Relaxed structures: InVO4

Biaxial strain was applied to InVO4 in the (100) plane. Positive strain is tensile. The atoms and the rest of the lattice relaxed, so that the only stress is the imposed one.

InVO4 (P2/c), -1% biaxial strain in the (100) plane, relaxed in r2SCAN (VASP):
{"group": "P2/c", "cell": {"a": 4.79, "b": 5.579, "c": 4.903, "beta": 92.37}, "sites": [["In", "2e", 0, 0.2028, 0.75], ["O", "4g", 0.2512, 0.1215, 0.1114], ["O", "4g", 0.2905, 0.4049, 0.5449], ["V", "2f", 0.5, 0.319, 0.25]]}

InVO4 (P2/c), -1% biaxial strain in the (100) plane, relaxed in PBEsol (VASP):
{"group": "P2/c", "cell": {"a": 4.786, "b": 5.575, "c": 4.889, "beta": 92.29}, "sites": [["In", "2e", 0, 0.2031, 0.75], ["O", "4g", 0.2506, 0.1211, 0.1125], ["O", "4g", 0.2915, 0.4058, 0.5459], ["V", "2f", 0.5, 0.3187, 0.25]]}

InVO4 (P2/c), +1% biaxial strain in the (100) plane, relaxed in r2SCAN (VASP):
{"group": "P2/c", "cell": {"a": 4.699, "b": 5.692, "c": 5.002, "beta": 92.06}, "sites": [["In", "2e", 0, 0.196, 0.75], ["O", "4g", 0.2508, 0.1264, 0.1118], ["O", "4g", 0.2899, 0.402, 0.5461], ["V", "2f", 0.5, 0.3232, 0.25]]}

InVO4 (P2/c), +1% biaxial strain in the (100) plane, relaxed in PBEsol (VASP):
{"group": "P2/c", "cell": {"a": 4.692, "b": 5.688, "c": 4.987, "beta": 91.97}, "sites": [["In", "2e", 0, 0.1961, 0.75], ["O", "4g", 0.2502, 0.126, 0.1129], ["O", "4g", 0.2907, 0.403, 0.5471], ["V", "2f", 0.5, 0.3232, 0.25]]}

InVO4 (P2/c), +2% biaxial strain in the (100) plane, relaxed in r2SCAN (VASP):
{"group": "P2/c", "cell": {"a": 4.654, "b": 5.748, "c": 5.052, "beta": 91.93}, "sites": [["In", "2e", 0, 0.193, 0.75], ["O", "4g", 0.2505, 0.1285, 0.1119], ["O", "4g", 0.2895, 0.4006, 0.5463], ["V", "2f", 0.5, 0.3248, 0.25]]}

InVO4 (P2/c), +2% biaxial strain in the (100) plane, relaxed in PBEsol (VASP):
{"group": "P2/c", "cell": {"a": 4.646, "b": 5.744, "c": 5.037, "beta": 91.85}, "sites": [["In", "2e", 0, 0.193, 0.75], ["O", "4g", 0.25, 0.1283, 0.1129], ["O", "4g", 0.2903, 0.4016, 0.5474], ["V", "2f", 0.5, 0.325, 0.25]]}

InVO4 (P2/c), +2% biaxial strain in the (100) plane, other dimensions held, relaxed in r2SCAN (VASP):
{"group": "P2/c", "cell": {"a": 4.745, "b": 5.748, "c": 5.052, "beta": 92.26}, "sites": [["In", "2e", 0, 0.1969, 0.75], ["O", "4g", 0.2506, 0.1294, 0.1117], ["O", "4g", 0.2921, 0.3997, 0.5459], ["V", "2f", 0.5, 0.3234, 0.25]]}

InVO4 (P2/c), +2% biaxial strain in the (100) plane, other dimensions held, relaxed in PBEsol (VASP):
{"group": "P2/c", "cell": {"a": 4.739, "b": 5.744, "c": 5.037, "beta": 92.16}, "sites": [["In", "2e", 0, 0.1967, 0.75], ["O", "4g", 0.25, 0.1294, 0.1129], ["O", "4g", 0.2932, 0.4006, 0.5473], ["V", "2f", 0.5, 0.3236, 0.25]]}
